Relaxed structures: TaRuCu2

In TaRuCu2, every Ru atom was replaced by Rh, Ag or Ir. Each began in the structure of TaRuCu2, and the atoms and the lattice relaxed within its symmetry.

TaRuCu2 (I4/mmm), relaxed in SCAN (VASP):
{"group": "I4/mmm", "cell": {"a": 3.623, "c": 8.124}, "sites": [["Cu", "4d", 0, 0.5, 0.25], ["Ru", "2b", 0, 0, 0.5], ["Ta", "2a", 0, 0, 0]]}

TaRuCu2 (I4/mmm), relaxed in vdW-DF (SIESTA):
{"group": "I4/mmm", "cell": {"a": 3.698, "c": 8.47}, "sites": [["Cu", "4d", 0, 0.5, 0.25], ["Ru", "2b", 0, 0, 0.5], ["Ta", "2a", 0, 0, 0]]}

TaRhCu2 (I4/mmm), relaxed in PBEsol (our DFT code):
{"group": "I4/mmm", "cell": {"a": 3.71, "c": 7.808}, "sites": [["Cu", "4d", 0, 0.5, 0.25], ["Rh", "2b", 0, 0, 0.5], ["Ta", "2a", 0, 0, 0]]}

TaRhCu2 (I4/mmm), relaxed in SCAN (VASP):
{"group": "I4/mmm", "cell": {"a": 3.69, "c": 7.883}, "sites": [["Cu", "4d", 0, 0.5, 0.25], ["Rh", "2b", 0, 0, 0.5], ["Ta", "2a", 0, 0, 0]]}

TaRhCu2 (I4/mmm), relaxed in vdW-DF (SIESTA):
{"group": "I4/mmm", "cell": {"a": 3.781, "c": 8.17}, "sites": [["Cu", "4d", 0, 0.5, 0.25], ["Rh", "2b", 0, 0, 0.5], ["Ta", "2a", 0, 0, 0]]}

TaAgCu2 (Fm-3m), relaxed in PBEsol (our DFT code):
{"group": "Fm-3m", "cell": {"a": 6.077}, "sites": [["Ag", "4b", 0, 0, 0.5], ["Cu", "8c", 0.25, 0.25, 0.25], ["Ta", "4a", 0, 0, 0]]}

TaAgCu2 (started in Fm-3m), relaxed in SCAN (VASP):
{"group": "I4/mmm", "cell": {"a": 4.296, "c": 6.072}, "sites": [["Ag", "2b", 0, 0, 0.5], ["Cu", "4d", 0, 0.5, 0.25], ["Ta", "2a", 0, 0, 0]]}

TaAgCu2 (started in Fm-3m), relaxed in vdW-DF (SIESTA):
{"group": "I4/mmm", "cell": {"a": 4.416, "c": 6.264}, "sites": [["Ag", "2b", 0, 0, 0.5], ["Cu", "4d", 0, 0.5, 0.25], ["Ta", "2a", 0, 0, 0]]}

TaIrCu2 (I4/mmm), relaxed in PBEsol (our DFT code):
{"group": "I4/mmm", "cell": {"a": 3.738, "c": 7.783}, "sites": [["Cu", "4d", 0, 0.5, 0.25], ["Ir", "2b", 0, 0, 0.5], ["Ta", "2a", 0, 0, 0]]}

TaIrCu2 (I4/mmm), relaxed in SCAN (VASP):
{"group": "I4/mmm", "cell": {"a": 3.703, "c": 7.858}, "sites": [["Cu", "4d", 0, 0.5, 0.25], ["Ir", "2b", 0, 0, 0.5], ["Ta", "2a", 0, 0, 0]]}

TaIrCu2 (I4/mmm), relaxed in vdW-DF (SIESTA):
{"group": "I4/mmm", "cell": {"a": 3.794, "c": 8.175}, "sites": [["Cu", "4d", 0, 0.5, 0.25], ["Ir", "2b", 0, 0, 0.5], ["Ta", "2a", 0, 0, 0]]}

TaAgCu2 (I4/mmm), held on the lattice of TaRuCu2, relaxed in r2SCAN (our DFT code):
{"group": "I4/mmm", "cell": {"a": 3.636, "c": 8.184}, "sites": [["Ag", "2b", 0, 0, 0.5], ["Cu", "4d", 0, 0.5, 0.25], ["Ta", "2a", 0, 0, 0]]}

TaAgCu2 (I4/mmm), held on the lattice of TaRuCu2, relaxed in PBEsol (our DFT code):
{"group": "I4/mmm", "cell": {"a": 3.63, "c": 8.108}, "sites": [["Ag", "2b", 0, 0, 0.5], ["Cu", "4d", 0, 0.5, 0.25], ["Ta", "2a", 0, 0, 0]]}

TaAgCu2 (I4/mmm), held on the lattice of TaRuCu2, relaxed in SCAN (VASP):
{"group": "I4/mmm", "cell": {"a": 3.623, "c": 8.124}, "sites": [["Ag", "2b", 0, 0, 0.5], ["Cu", "4d", 0, 0.5, 0.25], ["Ta", "2a", 0, 0, 0]]}

TaAgCu2 (I4/mmm), held on the lattice of TaRuCu2, relaxed in vdW-DF (SIESTA):
{"group": "I4/mmm", "cell": {"a": 3.698, "c": 8.47}, "sites": [["Ag", "2b", 0, 0, 0.5], ["Cu", "4d", 0, 0.5, 0.25], ["Ta", "2a", 0, 0, 0]]}
